Relaxed structures: Al2TiO5

In Al2TiO5, one Ti atom in 6 was replaced by Cr, Fe or Hf. All runs used one cell of 48 atoms, in which the atoms and the lattice relaxed.

Cr substituting for Ti in Al2TiO5 (Cmcm), 1 in 6, spin-polarized, relaxed in HSE06:
{"group": "Amm2", "cell": {"a": 9.621, "b": 10.743, "c": 9.331}, "sites": [["Al", "4c", 0.1964, 0, 0.4739], ["Al", "4c", 0.3085, 0, 0.1939], ["Al", "8f", 0.1945, 0.1664, 0.9737], ["Al", "8f", 0.3067, 0.1659, 0.6922], ["Cr", "2b", 0.5, 0, 0.5169], ["O", "2a", 0, 0, 0.5708], ["O", "2b", 0.5, 0, 0.0951], ["O", "4c", 0.1343, 0, 0.289], ["O", "4c", 0.1839, 0, 0.0225], ["O", "4c", 0.3204, 0, 0.6442], ["O", "4c", 0.3684, 0, 0.3806], ["O", "4d", 0, 0.1663, 0.0711], ["O", "4e", 0.5, 0.1625, 0.593], ["O", "8f", 0.1332, 0.1657, 0.7886], ["O", "8f", 0.183, 0.1669, 0.5216], ["O", "8f", 0.3194, 0.1673, 0.1458], ["O", "8f", 0.3674, 0.1666, 0.8776], ["Ti", "2a", 0, 0, 0.151], ["Ti", "4d", 0, 0.1663, 0.6496], ["Ti", "4e", 0.5, 0.1677, 0.0163]]}

Cr substituting for Ti in Al2TiO5 (Cmcm), 1 in 6, spin-polarized, relaxed in PBEsol:
{"group": "Amm2", "cell": {"a": 9.608, "b": 10.796, "c": 9.357}, "sites": [["Al", "4c", 0.1954, 0, 0.4743], ["Al", "4c", 0.3091, 0, 0.1936], ["Al", "8f", 0.1939, 0.1664, 0.974], ["Al", "8f", 0.3074, 0.1659, 0.6919], ["Cr", "2b", 0.5, 0, 0.5183], ["O", "2a", 0, 0, 0.5686], ["O", "2b", 0.5, 0, 0.0969], ["O", "4c", 0.1338, 0, 0.2888], ["O", "4c", 0.1845, 0, 0.0219], ["O", "4c", 0.3198, 0, 0.645], ["O", "4c", 0.3687, 0, 0.381], ["O", "4d", 0, 0.1663, 0.069], ["O", "4e", 0.5, 0.1625, 0.5948], ["O", "8f", 0.1327, 0.1656, 0.7884], ["O", "8f", 0.1836, 0.1669, 0.521], ["O", "8f", 0.3187, 0.1672, 0.1465], ["O", "8f", 0.3678, 0.1666, 0.8778], ["Ti", "2a", 0, 0, 0.1494], ["Ti", "4d", 0, 0.1664, 0.6481], ["Ti", "4e", 0.5, 0.1678, 0.0178]]}

Cr substituting for Ti in Al2TiO5 (Cmcm), 1 in 6, spin-polarized, relaxed in r2SCAN:
{"group": "Amm2", "cell": {"a": 9.637, "b": 10.761, "c": 9.344}, "sites": [["Al", "4c", 0.1959, 0, 0.474], ["Al", "4c", 0.3087, 0, 0.1939], ["Al", "8f", 0.1942, 0.1664, 0.9737], ["Al", "8f", 0.307, 0.1659, 0.6922], ["Cr", "2b", 0.5, 0, 0.5176], ["O", "2a", 0, 0, 0.5688], ["O", "2b", 0.5, 0, 0.0969], ["O", "4c", 0.1343, 0, 0.289], ["O", "4c", 0.1847, 0, 0.0217], ["O", "4c", 0.3192, 0, 0.6451], ["O", "4c", 0.368, 0, 0.3807], ["O", "4d", 0, 0.1663, 0.0691], ["O", "4e", 0.5, 0.1626, 0.5952], ["O", "8f", 0.1333, 0.1657, 0.7885], ["O", "8f", 0.1838, 0.1669, 0.5208], ["O", "8f", 0.3186, 0.1672, 0.1466], ["O", "8f", 0.3672, 0.1666, 0.8777], ["Ti", "2a", 0, 0, 0.1502], ["Ti", "4d", 0, 0.1664, 0.6488], ["Ti", "4e", 0.5, 0.1677, 0.017]]}

Cr substituting for Ti in Al2TiO5 (Cmcm), 1 in 6, spin-polarized, relaxed in r2SCAN+rVV10:
{"group": "Amm2", "cell": {"a": 9.614, "b": 10.748, "c": 9.325}, "sites": [["Al", "4c", 0.1957, 0, 0.4739], ["Al", "4c", 0.3088, 0, 0.194], ["Al", "8f", 0.194, 0.1664, 0.9736], ["Al", "8f", 0.3071, 0.1659, 0.6923], ["Cr", "2b", 0.5, 0, 0.5181], ["O", "2a", 0, 0, 0.5681], ["O", "2b", 0.5, 0, 0.0974], ["O", "4c", 0.1342, 0, 0.2889], ["O", "4c", 0.1848, 0, 0.0213], ["O", "4c", 0.3192, 0, 0.6455], ["O", "4c", 0.3682, 0, 0.3808], ["O", "4d", 0, 0.1663, 0.0685], ["O", "4e", 0.5, 0.1626, 0.5957], ["O", "8f", 0.1332, 0.1657, 0.7883], ["O", "8f", 0.1839, 0.1669, 0.5204], ["O", "8f", 0.3184, 0.1672, 0.147], ["O", "8f", 0.3673, 0.1666, 0.8778], ["Ti", "2a", 0, 0, 0.1496], ["Ti", "4d", 0, 0.1664, 0.6482], ["Ti", "4e", 0.5, 0.1677, 0.0176]]}

Fe substituting for Ti in Al2TiO5 (Cmcm), 1 in 6, spin-polarized, relaxed in HSE06:
{"group": "Amm2", "cell": {"a": 9.548, "b": 10.838, "c": 9.324}, "sites": [["Al", "4c", 0.1945, 0, 0.4746], ["Al", "4c", 0.3074, 0, 0.1914], ["Al", "8f", 0.1937, 0.1669, 0.9738], ["Al", "8f", 0.3109, 0.1678, 0.6916], ["Fe", "2b", 0.5, 0, 0.5144], ["O", "2a", 0, 0, 0.57], ["O", "2b", 0.5, 0, 0.0991], ["O", "4c", 0.1347, 0, 0.2891], ["O", "4c", 0.1808, 0, 0.0208], ["O", "4c", 0.3277, 0, 0.6425], ["O", "4c", 0.3693, 0, 0.3807], ["O", "4d", 0, 0.1673, 0.0707], ["O", "4e", 0.5, 0.1725, 0.5995], ["O", "8f", 0.1339, 0.1649, 0.7876], ["O", "8f", 0.1846, 0.1658, 0.5214], ["O", "8f", 0.315, 0.1653, 0.1458], ["O", "8f", 0.3671, 0.1666, 0.8784], ["Ti", "2a", 0, 0, 0.1481], ["Ti", "4d", 0, 0.1662, 0.6492], ["Ti", "4e", 0.5, 0.1665, 0.0185]]}

Fe substituting for Ti in Al2TiO5 (Cmcm), 1 in 6, spin-polarized, relaxed in PBEsol:
{"group": "Amm2", "cell": {"a": 9.547, "b": 10.881, "c": 9.35}, "sites": [["Al", "4c", 0.1938, 0, 0.475], ["Al", "4c", 0.3076, 0, 0.1913], ["Al", "8f", 0.1933, 0.1669, 0.9741], ["Al", "8f", 0.3115, 0.1675, 0.6914], ["Fe", "2b", 0.5, 0, 0.5143], ["O", "2a", 0, 0, 0.5683], ["O", "2b", 0.5, 0, 0.1011], ["O", "4c", 0.134, 0, 0.289], ["O", "4c", 0.1813, 0, 0.0203], ["O", "4c", 0.3274, 0, 0.643], ["O", "4c", 0.3695, 0, 0.3806], ["O", "4d", 0, 0.1674, 0.069], ["O", "4e", 0.5, 0.1727, 0.601], ["O", "8f", 0.1334, 0.1647, 0.7875], ["O", "8f", 0.1852, 0.1658, 0.5207], ["O", "8f", 0.3143, 0.1654, 0.1466], ["O", "8f", 0.3675, 0.1666, 0.8786], ["Ti", "2a", 0, 0, 0.1467], ["Ti", "4d", 0, 0.1661, 0.6479], ["Ti", "4e", 0.5, 0.1664, 0.0199]]}

Fe substituting for Ti in Al2TiO5 (Cmcm), 1 in 6, spin-polarized, relaxed in r2SCAN:
{"group": "Amm2", "cell": {"a": 9.57, "b": 10.847, "c": 9.337}, "sites": [["Al", "4c", 0.1942, 0, 0.4746], ["Al", "4c", 0.3076, 0, 0.1916], ["Al", "8f", 0.1935, 0.1669, 0.9738], ["Al", "8f", 0.3111, 0.1676, 0.6917], ["Fe", "2b", 0.5, 0, 0.5145], ["O", "2a", 0, 0, 0.5682], ["O", "2b", 0.5, 0, 0.1009], ["O", "4c", 0.1347, 0, 0.2891], ["O", "4c", 0.1817, 0, 0.0201], ["O", "4c", 0.3266, 0, 0.6434], ["O", "4c", 0.369, 0, 0.3806], ["O", "4d", 0, 0.1674, 0.0688], ["O", "4e", 0.5, 0.1722, 0.601], ["O", "8f", 0.134, 0.1648, 0.7876], ["O", "8f", 0.1854, 0.1658, 0.5206], ["O", "8f", 0.3143, 0.1654, 0.1466], ["O", "8f", 0.367, 0.1667, 0.8785], ["Ti", "2a", 0, 0, 0.1474], ["Ti", "4d", 0, 0.1661, 0.6486], ["Ti", "4e", 0.5, 0.1665, 0.0192]]}

Fe substituting for Ti in Al2TiO5 (Cmcm), 1 in 6, spin-polarized, relaxed in r2SCAN+rVV10:
{"group": "Amm2", "cell": {"a": 9.55, "b": 10.831, "c": 9.319}, "sites": [["Al", "4c", 0.1941, 0, 0.4745], ["Al", "4c", 0.3078, 0, 0.1918], ["Al", "8f", 0.1934, 0.1669, 0.9737], ["Al", "8f", 0.3112, 0.1676, 0.6918], ["Fe", "2b", 0.5, 0, 0.5148], ["O", "2a", 0, 0, 0.5677], ["O", "2b", 0.5, 0, 0.1014], ["O", "4c", 0.1345, 0, 0.289], ["O", "4c", 0.1819, 0, 0.0198], ["O", "4c", 0.3264, 0, 0.6439], ["O", "4c", 0.369, 0, 0.3807], ["O", "4d", 0, 0.1673, 0.0684], ["O", "4e", 0.5, 0.172, 0.6012], ["O", "8f", 0.1339, 0.1647, 0.7875], ["O", "8f", 0.1854, 0.1659, 0.5202], ["O", "8f", 0.3142, 0.1655, 0.147], ["O", "8f", 0.3671, 0.1667, 0.8786], ["Ti", "2a", 0, 0, 0.1469], ["Ti", "4d", 0, 0.1661, 0.648], ["Ti", "4e", 0.5, 0.1666, 0.0197]]}

Hf substituting for Ti in Al2TiO5 (Cmcm), 1 in 6, relaxed in HSE06:
{"group": "Amm2", "cell": {"a": 9.765, "b": 10.765, "c": 9.372}, "sites": [["Al", "4c", 0.1909, 0, 0.4712], ["Al", "4c", 0.2982, 0, 0.1916], ["Al", "8f", 0.1945, 0.1674, 0.974], ["Al", "8f", 0.3019, 0.169, 0.6948], ["Hf", "2b", 0.5, 0, 0.52], ["O", "2a", 0, 0, 0.5718], ["O", "2b", 0.5, 0, 0.092], ["O", "4c", 0.1283, 0, 0.287], ["O", "4c", 0.1802, 0, 0.0194], ["O", "4c", 0.3136, 0, 0.648], ["O", "4c", 0.3581, 0, 0.372], ["O", "4d", 0, 0.1678, 0.0709], ["O", "4e", 0.5, 0.1746, 0.6033], ["O", "8f", 0.1322, 0.1685, 0.7897], ["O", "8f", 0.1814, 0.166, 0.5229], ["O", "8f", 0.3133, 0.1654, 0.1428], ["O", "8f", 0.3664, 0.1683, 0.8782], ["Ti", "2a", 0, 0, 0.1468], ["Ti", "4d", 0, 0.1671, 0.6511], ["Ti", "4e", 0.5, 0.1643, 0.0155]]}

Hf substituting for Ti in Al2TiO5 (Cmcm), 1 in 6, relaxed in PBEsol:
{"group": "Amm2", "cell": {"a": 9.742, "b": 10.817, "c": 9.398}, "sites": [["Al", "4c", 0.1905, 0, 0.4714], ["Al", "4c", 0.2999, 0, 0.1912], ["Al", "8f", 0.1937, 0.1674, 0.9742], ["Al", "8f", 0.3028, 0.1689, 0.6945], ["Hf", "2b", 0.5, 0, 0.5215], ["O", "2a", 0, 0, 0.5696], ["O", "2b", 0.5, 0, 0.095], ["O", "4c", 0.1283, 0, 0.2867], ["O", "4c", 0.1811, 0, 0.0188], ["O", "4c", 0.313, 0, 0.6485], ["O", "4c", 0.3593, 0, 0.3725], ["O", "4d", 0, 0.1677, 0.0687], ["O", "4e", 0.5, 0.1739, 0.6051], ["O", "8f", 0.1317, 0.1685, 0.7894], ["O", "8f", 0.182, 0.166, 0.5222], ["O", "8f", 0.3133, 0.1656, 0.1435], ["O", "8f", 0.3669, 0.1681, 0.8785], ["Ti", "2a", 0, 0, 0.1454], ["Ti", "4d", 0, 0.1671, 0.6493], ["Ti", "4e", 0.5, 0.1645, 0.0173]]}

Hf substituting for Ti in Al2TiO5 (Cmcm), 1 in 6, relaxed in r2SCAN:
{"group": "Amm2", "cell": {"a": 9.774, "b": 10.781, "c": 9.384}, "sites": [["Al", "4c", 0.1907, 0, 0.4711], ["Al", "4c", 0.2992, 0, 0.1916], ["Al", "8f", 0.1942, 0.1674, 0.9741], ["Al", "8f", 0.3024, 0.1689, 0.6947], ["Hf", "2b", 0.5, 0, 0.5205], ["O", "2a", 0, 0, 0.5697], ["O", "2b", 0.5, 0, 0.0947], ["O", "4c", 0.1287, 0, 0.2869], ["O", "4c", 0.1812, 0, 0.0187], ["O", "4c", 0.3133, 0, 0.6486], ["O", "4c", 0.3586, 0, 0.3724], ["O", "4d", 0, 0.1678, 0.0689], ["O", "4e", 0.5, 0.1741, 0.6048], ["O", "8f", 0.1324, 0.1684, 0.7897], ["O", "8f", 0.1823, 0.166, 0.522], ["O", "8f", 0.3128, 0.1655, 0.1437], ["O", "8f", 0.3663, 0.1682, 0.8783], ["Ti", "2a", 0, 0, 0.1461], ["Ti", "4d", 0, 0.167, 0.6503], ["Ti", "4e", 0.5, 0.1645, 0.0164]]}

Hf substituting for Ti in Al2TiO5 (Cmcm), 1 in 6, relaxed in r2SCAN+rVV10:
{"group": "Amm2", "cell": {"a": 9.746, "b": 10.77, "c": 9.366}, "sites": [["Al", "4c", 0.1905, 0, 0.471], ["Al", "4c", 0.2996, 0, 0.1916], ["Al", "8f", 0.1939, 0.1674, 0.9739], ["Al", "8f", 0.3027, 0.1689, 0.6949], ["Hf", "2b", 0.5, 0, 0.5211], ["O", "2a", 0, 0, 0.569], ["O", "2b", 0.5, 0, 0.0957], ["O", "4c", 0.1287, 0, 0.2866], ["O", "4c", 0.1814, 0, 0.0182], ["O", "4c", 0.313, 0, 0.6491], ["O", "4c", 0.3589, 0, 0.3725], ["O", "4d", 0, 0.1677, 0.0681], ["O", "4e", 0.5, 0.174, 0.6057], ["O", "8f", 0.1322, 0.1685, 0.7895], ["O", "8f", 0.1824, 0.166, 0.5216], ["O", "8f", 0.3128, 0.1656, 0.144], ["O", "8f", 0.3665, 0.1683, 0.8785], ["Ti", "2a", 0, 0, 0.1454], ["Ti", "4d", 0, 0.167, 0.6496], ["Ti", "4e", 0.5, 0.1646, 0.0172]]}
